ZnGeCS (R3m)

ZnGeCS was modelled from ZnGeCTe (R3m; itself made from GaAs by substitution) by replacing Te by S.

We optimised the atoms and lattice with plane-wave PBEsol in Quantum ESPRESSO, keeping the symmetry. For comparison we relaxed it with the machine-learned potential PET-OMAD-S.

Computing times, on virtual CPUs of a shared server
Method | k-points | One run
PBEsol (Quantum ESPRESSO) | 12×12×12 | 1.8 min on 2 CPUs
PET-OMAD-S | n/a | under 1 s on 1 CPU
One run is the wall time to compute the 4-atom cell from scratch, at fixed geometry with those k-points, plus any analysis of its bands, orbitals and charges, which differs between methods.

The density of states is a broadened average over interpolated bands, and can be 20% or more from the value at the Fermi level itself. The formation energy's elemental references include diamond-cubic C and the S8 molecule. The Fermi velocity is from interpolated bands, which at times puts it 10 to 20% too low.

Property | PBEsol | PET-OMAD-S
Formation energy (eV/atom) | 0.474 | 0.462
Volume per atom (Å³) | 16.19 | 16.23
Bulk modulus (GPa) | n/a | 67
Density of states at E_F (states/eV per atom) | 0.22 | n/a
Mean Fermi velocity (10⁵ m/s) | 3.8 | n/a

It has no band gap in PBEsol.

At 0 K, PET-OMAD-S finds no imaginary vibration in a supercell of 32 atoms. In PBEsol it is unstable against its elements.

The crystal is trigonal (R3m). Its primitive cell in POSCAR format:
ZnGeCS
1.0
3.5385 0 0
-1.7692 -3.0644 0
0 2.043 -5.9712
C Zn Ge S
1 1 1 1
Direct
0.6277 0.2554 0.883
0.9765 0.953 0.9294
0.5252 0.0504 0.5756
0.1206 0.2413 0.3619